Relaxed structures: Zr2NbMoN4

One point defect at a time was put into Zr2NbMoN4: Nb vacancy; Zr-on-Nb antisite; H interstitial. The perfect cell has 32 atoms. Its lattice was held, and the atoms relaxed.

Zr2NbMoN4 (Pmm2), relaxed in LDA:
{"group": "Pmm2", "cell": {"a": 3.003, "b": 5.464, "c": 5.212}, "sites": [["Mo", "1b", 0, 0.5, 0.6661], ["N", "2g", 0, 0.2526, 0.9972], ["N", "2h", 0.5, 0.2539, 0.5032], ["Nb", "1a", 0, 0, 0.3329], ["Zr", "1c", 0.5, 0, 0.8313], ["Zr", "1d", 0.5, 0.5, 0.1687]]}

A neutral Nb vacancy in Zr2NbMoN4 (Pmm2), 32-atom cell, relaxed in LDA:
{"group": "Fmm2", "cell": {"a": 10.927, "b": 12.014, "c": 10.423}, "sites": [["Mo", "8b", 0.25, 0.25, 0.1644], ["Mo", "8d", 0.2426, 0, 0.6692], ["N", "8d", 0.1246, 0, 0.5016], ["N", "8d", 0.1333, 0, 0.0148], ["N", "16e", 0.125, 0.2498, 0.9989], ["N", "16e", 0.1268, 0.1245, 0.2492], ["N", "16e", 0.1304, 0.1319, 0.7448], ["Nb", "4a", 0, 0, 0.3352], ["Nb", "8c", 0, 0.248, 0.8292], ["Zr", "8c", 0, 0.1218, 0.0834], ["Zr", "8c", 0, 0.1271, 0.586], ["Zr", "16e", 0.247, 0.1239, 0.9156]]}

A neutral Zr-on-Nb antisite in Zr2NbMoN4 (Pmm2), 32-atom cell, relaxed in LDA:
{"group": "Fmm2", "cell": {"a": 10.927, "b": 12.014, "c": 10.423}, "sites": [["Mo", "8b", 0.25, 0.25, 0.1667], ["Mo", "8d", 0.249, 0, 0.6671], ["N", "8d", 0.1261, 0, 0.5017], ["N", "8d", 0.128, 0, 0.004], ["N", "16e", 0.1265, 0.2497, 0.0013], ["N", "16e", 0.1272, 0.124, 0.2486], ["N", "16e", 0.1282, 0.1275, 0.7468], ["Nb", "4a", 0, 0, 0.3345], ["Nb", "8c", 0, 0.2471, 0.3333], ["Zr", "4a", 0, 0, 0.834], ["Zr", "8c", 0, 0.1254, 0.0857], ["Zr", "8c", 0, 0.1264, 0.5823], ["Zr", "16e", 0.25, 0.1251, 0.9158]]}

A neutral H interstitial in Zr2NbMoN4 (Pmm2), 32-atom cell, relaxed in LDA:
33
Lattice="0 5.4637 5.2117 0 -5.4637 5.2117 6.0069 0 5.2117" pbc="T T T"
N 1.507 1.371 2.62
Mo 0.002 -2.75 3.473
Mo 0.002 2.708 3.473
Zr 1.493 -0.021 4.336
Zr 4.505 -0.021 4.325
N 0 -4.107 5.191
N 0.004 -1.407 5.192
N 3.003 -1.399 5.191
N 0.004 1.364 5.192
N 3.003 1.357 5.191
N 0 4.064 5.191
Zr 1.502 -2.753 6.083
Zr 1.502 2.711 6.083
Nb 3.005 -0.021 6.938
Nb 6.005 -0.021 6.938
Nb 0.049 -0.021 6.971
N 1.496 -1.413 7.832
N 4.505 -1.407 7.826
N 1.496 1.371 7.832
N 4.505 1.365 7.825
N 1.507 4.051 7.832
N 4.505 -4.08 7.85
N 4.505 4.038 7.85
Mo 3.002 -2.75 8.685
Mo 3.002 2.708 8.685
Zr 1.51 -0.021 9.548
Zr 4.505 -0.021 9.504
N 2.999 -1.407 10.404
N 3 1.364 10.404
Zr 4.505 -2.763 11.301
Zr 4.505 2.721 11.301
H 4.505 -0.023 11.352
Nb 2.954 -0.021 12.183
